Computed properties of Hf2AuCuSi4 (P-4m2)

Hf2AuCuSi4 was built from Zr2AuCuSi4 (P-4m2; itself made from ZrCuSi2 by substitution) by replacing Zr by Hf.

Method
Our DFT code relaxed the cell in PBEsol, with our DFT code's soft PAW datasets, plane waves to 420 eV, Gaussian smearing of 0.1 eV. A copy was also relaxed with the machine-learned potential PET-MAD-S 1.6.

Computing times, on virtual CPUs of a shared Intel Xeon (Granite Rapids) server
Method | k-points | One run
PBEsol (our DFT code) | 9×9×4 | 97 s on 1 CPU
r2SCAN (VASP) | 9×9×4 | not given
PET-MAD-S 1.6 | n/a | under 1 s on 1 CPU
One run is the wall time to compute the 8-atom cell from scratch, at fixed geometry with those k-points, plus any analysis of its bands, orbitals and charges, which differs between methods.

The density of states is a broadened average over interpolated bands, and can be 20% or more from the value at the Fermi level itself.

Structure
data_Hf2AuCuSi4
_symmetry_space_group_name_H-M 'P-4m2'
_symmetry_Int_Tables_number 115
_cell_length_a 3.711
_cell_length_b 3.711
_cell_length_c 9.034
_cell_angle_alpha 90
_cell_angle_beta 90
_cell_angle_gamma 90
loop_
_atom_site_label
_atom_site_fract_x
_atom_site_fract_y
_atom_site_fract_z
Si1 0 0.5 0.1926
Si2 0.5 0.5 0.5
Si3 0 0 0.5
Cu1 0.5 0.5 0
Hf1 0.5 0 0.2718
Au1 0 0 0

Stability
At 0 K, PET-MAD-S 1.6 finds no imaginary vibration in a supercell of 32 atoms.

Properties
Method | Formation energy (eV/atom) | Volume per atom (Å³) | Bulk modulus (GPa) | Density of states at E_F (states/eV per atom)
PBEsol | −0.509 | 15.55 | n/a | 0.40
PET-MAD-S 1.6 | −0.423 | 15.87 | 129 | n/a

It has no band gap in PBEsol, and the states at the Fermi level are mainly Hf d and Si p.